Magnetic moments of Sr3Ti2MnO9 (P63/mmc)

The starting structure is that of BaTiO3 (C2221), with the Ti on one of its sites replaced by Mn, and Ba replaced by Sr.

VASP relaxed the atoms and the lattice in PBE+U, with PBE PAW potentials (O, Ti_pv, Mn_pv, Sr_sv), a 520 eV cutoff, Gaussian smearing of 0.05 eV, U = 3.9 eV on Mn d and 5×5×2 k-points along the computed cell's own vectors. r2SCAN was run once at that geometry, with no U, from the same starting spins. The spins are collinear and spin–orbit coupling is left out, so no moment has an orbital part. An atom's moment is the part within a sphere round it, so the atoms' moments needn't add up to the cell's. In a test, such moments on V to Ni lay typically 0.2 to 0.4 μB from measured ordered moments. In a test, a search of spin orders like the one below ended with antiparallel spins for three in four known antiferromagnets, and with parallel ones for seven in eight ferromagnets.

Computing times, on virtual CPUs of a shared server
Method | k-points | Work | Runs | Total CPU time
PBE+U (VASP) | 5×5×2 | 1 cell of 30 atoms, relaxed | 3 | 97 min
r2SCAN (VASP) | 5×5×2 | 1 cell of 30 atoms, fixed geometry | 1 | 65 min
A total includes any relaxation, mostly from another method's geometry, and further runs for band edges, spin states, other properties or references, whose cells and meshes can differ.

The PBE+U formation energy is against the pure elements, each relaxed by the same method but with no U on Mn. It includes the fitted corrections of Wang et al. (2021) that the Materials Project uses: −0.687 eV for each O and −1.668 eV for each Mn. In a test on known compounds, such values lay typically 0.05 eV per atom from measured enthalpies, and over 0.18 in one case of ten. It doesn't show whether the crystal is stable against other compounds.

The crystal is hexagonal, P63/mmc (No. 194), with a = 5.581 Å, c = 13.716 Å. These and the sites are of the conventional cell, and the computed one has 30 atoms.

Element | Site | Position | Spin moment in PBE+U (μB) | Spin moment in r2SCAN (μB)
O | 12k | 0.3252, 0.1626, 0.0804 | −0.01 | 0.01
O | 6h | 0.5113, 0.0226, 1/4 | −0.02 | −0.01
Ti | 4f | 2/3, 1/3, 0.1522 | 0.00 | 0.00
Mn | 2a | 0, 0, 0 | 3.02 | 2.80
Sr | 4f | 1/3, 2/3, 0.0997 | 0.00 | 0.00
Sr | 2b | 0, 0, 1/4 | 0.00 | 0.00

Property | Method and value
Net spin moment of the 30-atom cell | PBE+U gives 6.00 μB, r2SCAN gives 6.00 μB
Formation energy | PBE+U gives −3.176 eV/atom
Volume | PBE+U gives 12.33 Å³ per atom

In PBE+U the state given has parallel spins, and a gap at the computed k-points. Its spins started with sizes of 0.6 μB on Ti and 5 μB on Mn. The crystal was first relaxed from a start with parallel spins, and one other pattern of signs was then tried at that geometry. The first state is the one given. The other had antiparallel spins that cancel, and lay within 1 meV per atom of Mn of it, above or below. So small a difference leaves the true order open. The relaxation kept the symmetry of the atoms and their starting spins. Any distortions of under 0.02 Å were then averaged out. The crystal started in the space group C2221 and ended in P63/mmc.